Relaxed structures: KCaZrTaO6

Hydrostatic pressure was applied to KCaZrTaO6. The atoms and the lattice relaxed at each pressure.

KCaZrTaO6 (F-43m), unstable to distortion according to a learned potential, relaxed in r2SCAN (VASP):
{"group": "F-43m", "cell": {"a": 8.119}, "sites": [["Ca", "4c", 0.25, 0.25, 0.25], ["K", "4d", 0.25, 0.25, 0.75], ["O", "24f", 0, 0, 0.244], ["Ta", "4a", 0, 0, 0], ["Zr", "4b", 0, 0, 0.5]]}

KCaZrTaO6 (F-43m), at 2 GPa, relaxed in r2SCAN (VASP):
{"group": "F-43m", "cell": {"a": 8.09}, "sites": [["Ca", "4c", 0.25, 0.25, 0.25], ["K", "4d", 0.25, 0.25, 0.75], ["O", "24f", 0, 0, 0.2442], ["Ta", "4a", 0, 0, 0], ["Zr", "4b", 0, 0, 0.5]]}

KCaZrTaO6 (F-43m), at 2 GPa, relaxed in PBEsol (GPAW):
{"group": "F-43m", "cell": {"a": 8.061}, "sites": [["Ca", "4c", 0.25, 0.25, 0.25], ["K", "4d", 0.25, 0.25, 0.75], ["O", "24f", 0, 0, 0.2448], ["Ta", "4a", 0, 0, 0], ["Zr", "4b", 0, 0, 0.5]]}

KCaZrTaO6 (F-43m), at 4 GPa, relaxed in r2SCAN (VASP):
{"group": "F-43m", "cell": {"a": 8.063}, "sites": [["Ca", "4c", 0.25, 0.25, 0.25], ["K", "4d", 0.25, 0.25, 0.75], ["O", "24f", 0, 0, 0.2443], ["Ta", "4a", 0, 0, 0], ["Zr", "4b", 0, 0, 0.5]]}

KCaZrTaO6 (F-43m), at 4 GPa, relaxed in PBEsol (GPAW):
{"group": "F-43m", "cell": {"a": 8.033}, "sites": [["Ca", "4c", 0.25, 0.25, 0.25], ["K", "4d", 0.25, 0.25, 0.75], ["O", "24f", 0, 0, 0.245], ["Ta", "4a", 0, 0, 0], ["Zr", "4b", 0, 0, 0.5]]}

KCaZrTaO6 (F-43m), at 6 GPa, relaxed in r2SCAN (VASP):
{"group": "F-43m", "cell": {"a": 8.037}, "sites": [["Ca", "4c", 0.25, 0.25, 0.25], ["K", "4d", 0.25, 0.25, 0.75], ["O", "24f", 0, 0, 0.2444], ["Ta", "4a", 0, 0, 0], ["Zr", "4b", 0, 0, 0.5]]}

KCaZrTaO6 (F-43m), at 6 GPa, relaxed in PBEsol (GPAW):
{"group": "F-43m", "cell": {"a": 8.006}, "sites": [["Ca", "4c", 0.25, 0.25, 0.25], ["K", "4d", 0.25, 0.25, 0.75], ["O", "24f", 0, 0, 0.2451], ["Ta", "4a", 0, 0, 0], ["Zr", "4b", 0, 0, 0.5]]}

KCaZrTaO6 (F-43m), at 8 GPa, relaxed in r2SCAN (VASP):
{"group": "F-43m", "cell": {"a": 8.012}, "sites": [["Ca", "4c", 0.25, 0.25, 0.25], ["K", "4d", 0.25, 0.25, 0.75], ["O", "24f", 0, 0, 0.2445], ["Ta", "4a", 0, 0, 0], ["Zr", "4b", 0, 0, 0.5]]}

KCaZrTaO6 (F-43m), at 8 GPa, relaxed in PBEsol (GPAW):
{"group": "F-43m", "cell": {"a": 7.981}, "sites": [["Ca", "4c", 0.25, 0.25, 0.25], ["K", "4d", 0.25, 0.25, 0.75], ["O", "24f", 0, 0, 0.2452], ["Ta", "4a", 0, 0, 0], ["Zr", "4b", 0, 0, 0.5]]}
